Computed properties of Mg2CoZn2Ag (C2/m)

Mg2CoZn2Ag was derived from Mg2CoZn3 (R-3m) by replacing 33.3% of the Zn by Cu in an ordered pattern, then replacing Cu by Ag.

r2SCAN: meta-GGA DFT (our DFT code), gave the structure
HSE06: hybrid DFT (our DFT code), relaxed for itself
PBEsol: plane-wave DFT (our DFT code), relaxed for itself

Computing times, on virtual CPUs of a shared AMD EPYC server
Method | k-points | One run
r2SCAN (our DFT code) | 9×9×9 | 83 s on 1 CPU
PBEsol (our DFT code) | 9×9×9 | 54 s on 1 CPU
r2SCAN+rVV10 (our DFT code) | 9×9×9 | 49 s on 1 CPU
HSE06 (our DFT code) | 7×7×7 | 67 s on 4 CPUs
RPA@r2SCAN (VASP) | n/a | not given
One run is the wall time to compute the 6-atom cell from scratch, at fixed geometry with those k-points, plus any analysis of its bands, orbitals and charges, which differs between methods. The RPA's time for a cell covers about twenty starts of its program, on the primitive cell and several k-meshes, which count as one run.

The properties listed below are for a state with no moment on Co. HSE06 tends to make a metal's bands too wide and its moments too large, so a GGA is often nearer to measurement. The density of states is a broadened average over interpolated bands, and can be 20% or more from the value at the Fermi level itself.

data_Mg2CoZn2Ag
_symmetry_space_group_name_H-M 'C2/m'
_symmetry_Int_Tables_number 12
_cell_length_a 8.642
_cell_length_b 4.981
_cell_length_c 5.33
_cell_angle_alpha 90
_cell_angle_beta 125.17
_cell_angle_gamma 90
loop_
_atom_site_label
_atom_site_fract_x
_atom_site_fract_y
_atom_site_fract_z
Mg1 0.6277 0 0.3604
Co1 0 0 0
Ag1 0 0 0.5
Zn1 0.25 0.25 0

Property | Method and value
Formation energy (eV/atom) | r2SCAN gives −0.038, HSE06 gives 0.060, PBEsol gives −0.107
Volume per atom (Å³) | r2SCAN gives 15.63, HSE06 gives 15.94, PBEsol gives 15.44
Bulk modulus (GPa) | PBEsol gives 98
Density of states at E_F (states/eV per atom) | r2SCAN gives 0.41, HSE06 gives 0.34, PBEsol gives 0.44
Shear modulus (GPa) | PBEsol gives 48
Debye temperature from elasticity (K) | PBEsol gives 372

It has no band gap in r2SCAN. It has none in HSE06 either.

At 0 K, r2SCAN finds no imaginary vibration at the zone centre. The RPA's numerical error is about 5 meV per atom in a crystal with a clear gap and 15 in one without, or at times three times that, so it doesn't resolve smaller differences. Its formation energies count from magnetic elements whose own energies can be 0.1 to 0.2 eV per atom off. In RPA@r2SCAN (VASP), at the r2SCAN geometry, this crystal's formation energy from the elements is −0.077 eV/atom.